TiNbN2 (P3m1)

The starting structure is that of NbN (P6_3mc), with half of the Nb replaced by Ti in one ordered arrangement.

Method
LDA: plane-wave DFT (VASP), gave the structure
MACE-MPA-0: machine-learned potential, relaxed for itself

Computing times, on virtual CPUs of a shared server
Method | k-points | One run
LDA (VASP) | 14×14×7 | 83 s on 1 CPU
r2SCAN (VASP) | 14×14×7 | 3.4 min on 2 CPUs
MACE-MPA-0 | n/a | under 1 s on 1 CPU
One run is the wall time to compute the 4-atom cell from scratch, at fixed geometry with those k-points, plus any analysis of its bands, orbitals and charges, which differs between methods.

The Fermi velocity is from interpolated bands, which at times puts it 10 to 20% too low. The density of states is a broadened average over interpolated bands, and can be 20% or more from the value at the Fermi level itself.

Properties
Formation energy (eV/atom): LDA gives −1.379, MACE-MPA-0 gives −1.144
Volume per atom (Å³): LDA gives 12.11, MACE-MPA-0 gives 12.42
Bulk modulus (GPa): MACE-MPA-0 gives 224
Density of states at E_F (states/eV per atom): LDA gives 0.68
Mean Fermi velocity (10⁵ m/s): LDA gives 3.1

It has no band gap in LDA, and the states at the Fermi level are mainly Nb d and Ti d.

Experiment
A sample of this composition has been made, with a cell that fits Fm-3m (Bower et al., 2020).

Stability
At 0 K, MACE-MPA-0 finds it unstable, with imaginary vibration in a supercell of 16 atoms (down to 44i cm⁻¹).

Structure
The crystal is trigonal (P3m1). Its primitive cell in extended XYZ format, in Å:
4
Lattice="3.1452 0 0 -1.5726 2.7238 0 0 0 5.6529" pbc="T T T"
N 0 1.816 1.97
N 1.573 0.908 4.989
Ti 0 1.816 0.054
Nb 1.573 0.908 2.992